Crystal record: AgSn2Se3 (C2/c)

AgSn2Se3 was built from AgSn2Se3 (Immm) by rearranging the Ag and Sn atoms into a pattern of space group C2/c.

How was it computed?
Structure relaxed by r2SCAN in the program VASP. Relaxed separately: PBEsol (VASP) and the machine-learned potential MACE-MPA-0.

Computing times, on virtual CPUs of a shared Intel Xeon server
Method | k-points | One run
r2SCAN (VASP) | 6×6×5 | 3.9 min on 8 CPUs
PBEsol (VASP) | 6×6×5 | 2.9 min on 4 CPUs
MACE-MPA-0 | n/a | under 1 s on 1 CPU
One run is the wall time to compute the 12-atom cell from scratch, at fixed geometry with those k-points, plus any analysis of its bands, orbitals and charges, which differs between methods.

The density of states is a broadened average over interpolated bands, and can be 20% or more from the value at the Fermi level itself.

Where are the atoms?
{"space_group": "C2/c (No. 15)", "abc_angstrom": [7.078, 12.331, 7.136], "angles": [90, 109.48, 90], "sites": [["Se", "8f", 0.2489, 0.081, 0.5047], ["Se", "4c", 0.25, 0.25, 0], ["Ag", "4e", 0, 0.0866, 0.75], ["Sn", "4e", 0, 0.5832, 0.25], ["Sn", "4e", 0, 0.2534, 0.25]]}

What does the calculation predict?
Property | Method and value
Formation energy (eV/atom) | r2SCAN gives −0.342, PBEsol gives −0.332, MACE-MPA-0 gives −0.338
Volume per atom (Å³) | r2SCAN gives 24.46, PBEsol gives 23.57, MACE-MPA-0 gives 24.89
Bulk modulus (GPa) | MACE-MPA-0 gives 52
Density of states within 0.4 eV of E_F (states/eV per atom) | r2SCAN gives 0.35, PBEsol gives 0.37

It has no band gap in r2SCAN, and the states at the Fermi level are mainly Se p and Sn s.

What is known of its stability?
At 0 K, MACE-MPA-0 finds no imaginary vibration at the zone centre. In r2SCAN another ordering, of space group C2/m, lies 8 meV/atom lower.